Relaxed structures: TiNb2CN2

Films of TiNb2CN2 with (110) faces were cut to different thicknesses. Each has the bulk's composition, and bare surfaces. The in-plane lattice was held at the bulk's, and all atoms relaxed.

The (110) surface of TiNb2CN2 (I4mm), 4.4 Å film, relaxed in PBE (VASP):
12
Lattice="6.94 -0.0002 0 -1.3942 4.1724 0 0 0 15.1996" pbc="T T F"
C 2.033 0.679 6.335
N 3.531 3.499 6.44
Ti 0.059 0.02 6.608
Nb 4.107 1.372 6.639
N 6.229 2.081 6.585
Nb 1.374 2.778 6.618
Nb 2.072 0.692 8.582
Ti -0.638 2.106 8.592
Nb 3.41 3.459 8.56
N 5.532 4.168 8.615
N 4.228 1.413 8.76
C 1.336 2.766 8.865

The (110) surface of TiNb2CN2 (I4mm), 6.6 Å film, relaxed in PBE (VASP):
18
Lattice="6.94 -0.0002 0 -1.3942 4.1724 0 0 0 17.3991" pbc="T T F"
C 2.052 0.686 6.345
N 3.521 3.496 6.423
N 6.218 2.078 6.514
Nb 1.359 2.773 6.63
Ti 0.043 0.015 6.683
Nb 4.123 1.378 6.663
Nb 2.114 0.706 8.7
N 4.247 1.419 8.7
Ti -0.652 2.101 8.7
C 1.321 2.761 8.7
Nb 3.405 3.457 8.7
N 5.54 4.17 8.7
Ti 0.043 0.015 10.716
Nb 4.123 1.378 10.736
Nb 1.359 2.773 10.769
N 6.218 2.078 10.886
N 3.521 3.496 10.976
C 2.052 0.686 11.054

The (110) surface of TiNb2CN2 (I4mm), 8.8 Å film, relaxed in PBE (VASP):
24
Lattice="6.94 -0.0002 0 -1.3942 4.1724 0 0 0 19.5987" pbc="T T F"
C 2.046 0.684 6.356
N 3.519 3.495 6.369
Nb 4.138 1.383 6.629
N 6.229 2.082 6.56
Nb 1.366 2.776 6.599
Ti 0.026 0.009 6.673
Nb 3.43 3.465 8.595
Nb 2.095 0.7 8.716
N 4.216 1.409 8.729
Ti -0.665 2.097 8.74
C 1.34 2.767 8.673
N 5.534 4.168 8.694
Ti 0.032 0.011 10.859
C 2.037 0.681 10.926
N 6.232 2.082 10.905
Nb 1.398 2.786 10.883
N 3.519 3.495 10.869
Nb 4.127 1.379 11.003
Ti -0.672 2.095 12.925
Nb 2.063 0.689 13
Nb 3.441 3.469 12.97
N 5.532 4.168 13.039
N 4.216 1.409 13.23
C 1.349 2.77 13.243
